Relaxed structures: TaN

The outermost plane of Ta on both faces of a (10-10) film of TaN was replaced by V, Zr or Hf. The film has 12 atoms in its cell. They relaxed, at the in-plane lattice that an earlier step gave it.

A (10-10) film of TaN, about 8 Å thick, relaxed in PBEsol (VASP):
12
Lattice="2.9451 0 0 0 5.5731 0 0 0 19.8014" pbc="T T F"
Ta 0 1.393 6.716
N 1.473 0.011 7.338
N 1.473 2.775 7.338
Ta 0 4.18 8.074
Ta 1.473 1.393 9.15
N 0 0 9.901
N 0 2.787 9.901
Ta 1.473 4.18 10.651
Ta 0 1.393 11.728
N 1.473 2.798 12.464
N 1.473 5.562 12.464
Ta 0 4.18 13.086

A (10-10) film of TaN, about 8 Å thick, with V for the outermost Ta, spin-polarized, relaxed in PBEsol (VASP):
12
Lattice="2.9451 0 0 0 5.5731 0 0 0 19.3702" pbc="T T F"
V 0 1.393 6.681
N 1.473 0.036 7.14
N 1.473 2.75 7.14
Ta 0 4.18 7.84
Ta 1.473 1.393 8.928
N 0 0 9.685
N 0 2.787 9.685
Ta 1.473 4.18 10.442
Ta 0 1.393 11.53
N 1.473 2.823 12.23
N 1.473 5.537 12.23
V 0 4.18 12.689

A (10-10) film of TaN, about 8 Å thick, with Zr for the outermost Ta, relaxed in PBEsol (VASP):
12
Lattice="2.9451 0 0 0 5.5731 0 0 0 19.3702" pbc="T T F"
Zr 0 1.393 6.375
N 1.473 2.804 7.137
N 1.473 5.556 7.137
Ta 0 4.18 7.904
Ta 1.473 1.393 8.905
N 0 0 9.685
N 0 2.787 9.685
Ta 1.473 4.18 10.465
Ta 0 1.393 11.467
N 1.473 0.017 12.233
N 1.473 2.769 12.233
Zr 0 4.18 12.995

A (10-10) film of TaN, about 8 Å thick, with Hf for the outermost Ta, relaxed in PBEsol (VASP):
12
Lattice="2.9451 0 0 0 5.5731 0 0 0 19.3702" pbc="T T F"
Hf 0 1.393 6.415
N 1.473 2.796 7.115
N 1.473 5.564 7.115
Ta 0 4.18 7.891
Ta 1.473 1.393 8.923
N 0 0 9.685
N 0 2.787 9.685
Ta 1.473 4.18 10.447
Ta 0 1.393 11.48
N 1.473 0.009 12.256
N 1.473 2.777 12.256
Hf 0 4.18 12.955
